Orthorhombic LaGdGa2Al6 from first principles

This crystal was modelled from LaGaAl3 (I4mm) by replacing 50% of the La by Gd in an ordered pattern.

Method
We optimised the atoms and lattice with plane-wave PBEsol in our DFT code, keeping the symmetry. For comparison we relaxed it with the hybrid HSE06 (our DFT code) and PBEsol+U (VASP; U = 6 eV on Gd f).

Computing times, on virtual CPUs of a shared AMD EPYC server
Method | k-points | One run
PBEsol (our DFT code) | 6×5×6 | 1.8 min on 1 CPU
PBEsol+U (VASP) | 6×5×6 | not given
r2SCAN (our DFT code) | 6×5×6 | 2.3 min on 1 CPU
HISS (our DFT code) | 6×5×6 | 3.2 min on 8 CPUs
HSE06 (our DFT code) | 6×5×6 | 3.2 min on 8 CPUs
One run is the wall time to compute the 10-atom cell from scratch, at fixed geometry with those k-points, plus any analysis of its bands, orbitals and charges, which differs between methods.

PBEsol: Without U the 4f levels lie too near the Fermi level. HSE06: An open 4f shell can settle in one of several states, which need not be the lowest. PBEsol+U: An open 4f shell can settle in one of several states. HSE06 tends to make a metal's bands too wide and its moments too large, so a GGA is often nearer to measurement. Bulk LaGdGa2Al6 was computed with parallel spins. At its relaxed geometry under PBEsol, the lower of two antiparallel starts ends within 15 meV per magnetic atom, so the true order is left open.

Structure
{"space_group": "Amm2 (No. 38)", "abc_angstrom": [5.931, 5.947, 11.189], "angles": [90, 90, 90], "sites": [["Al", "2b", 0.5, 0, 0.1121], ["Al", "2a", 0, 0, 0.6115], ["Al", "8f", 0.2498, 0.2508, 0.2526], ["Ga", "2a", 0, 0, 0.3902], ["Ga", "2b", 0.5, 0, 0.8914], ["Gd", "2a", 0, 0, 0.9984], ["La", "2b", 0.5, 0, 0.4995]]}

Properties
Property | PBEsol | HSE06 | PBEsol+U
Formation energy (eV/atom) | −0.393 | −0.420 | n/a
Spin moment per atom (μB) | 0.69 | 0.72 | 0.72
Volume per atom (Å³) | 19.73 | 20.20 | 19.74
Bulk modulus (GPa) | 77 | 77 | n/a

It has no band gap in PBEsol. It has none in HISS or HSE06 either.

Stability
At 0 K, PBEsol finds no imaginary vibration at the zone centre. Its PBEsol energy of mixing from LaGaAl3 and GdGaAl3 in the I4mm structure is +3 meV/atom.